Crystal record: Co5Al3 (Cmmm)

This crystal was derived from Co5Ge3 (Cmmm) by replacing Ge by Al.

Method
PBEsol: plane-wave DFT (VASP), gave the structure
SevenNet-l3i5: machine-learned potential, relaxed for itself
v2-sregTM: meta-GGA DFT (VASP), at the PBEsol geometry

Computing times, on virtual CPUs of a shared Intel Xeon server
Method | k-points | One run
PBEsol (VASP) | 7×7×9 | not given
v2-sregTM (VASP) | 7×7×9 | not given
r2SCAN (VASP) | 7×7×9 | not given
SevenNet-l3i5 | n/a | 1.3 s on 1 CPU
PBEsol+DMFT (w2dynamics) | 8×8×8 | 15 min on 8 CPUs
One run is the wall time to compute the 8-atom cell from scratch, at fixed geometry with those k-points, plus any analysis of its bands, orbitals and charges, which differs between methods. DMFT's k-points and times are for primitive cells, which can have fewer atoms, and one run covers its bands and all the iterations of its loop.

The cell's proportions changed by 23% as it relaxed. The anisotropy is the energy with the spins across an axis, as a mean over such directions, less that with them along it. Here that axis is the orthorhombic axis of 7.92 Å. It is the spin-orbit part alone, with no dipolar or shape energy, for a perfectly ordered crystal at 0 K, from the magnetic force theorem on a finer k-mesh than the one listed (in the first method, 14×14×16). In tests on 17 metals, PBEsol gave the measured sign for 16, but came within a factor of two for only 10. v2-sregTM is a simplified and regularised form of Tao and Mo's meta-GGA. Bulk Co5Al3 was computed with parallel spins. At its relaxed geometry under PBEsol, the lower of two antiparallel starts ends about 15 meV per magnetic atom higher, and no other order was tried.

Structure
The crystal is orthorhombic, Cmmm (No. 65), with a = 5.654 Å, b = 7.918 Å, c = 3.956 Å. Its sites are Co 2a (0, 0, 0), 4e (1/4, 1/4, 0), 4h (0.249, 0, 1/2); Al 2b (0, 1/2, 0), 4j (0, 0.245, 1/2).

Properties
Property | Method and value
Formation energy (eV/atom) | PBEsol gives −0.402, SevenNet-l3i5 gives −0.423
Spin moment per atom (μB) | PBEsol gives 0.46, v2-sregTM gives 0.66
Volume per atom (Å³) | PBEsol gives 11.07, SevenNet-l3i5 gives 11.49
Magnetocrystalline anisotropy (positive for an easy axis), in meV/atom | PBEsol gives 0.026

It has no band gap in PBEsol, and the states at the Fermi level are mainly Co d. Dynamical mean-field theory (PBEsol+DMFT in w2dynamics; U = 7.3 eV and J = 0.88 eV on Co d) describes the paramagnet at 600 K. Such results depend on U and J. The paramagnet is a metal whose quasiparticles are damped, so its mass enhancement is rough. It has a mass enhancement of 4.3 and unscreened d moments of up to 1.5 μB.

Stability
At 0 K, SevenNet-l3i5 finds no imaginary vibration in a supercell of 64 atoms.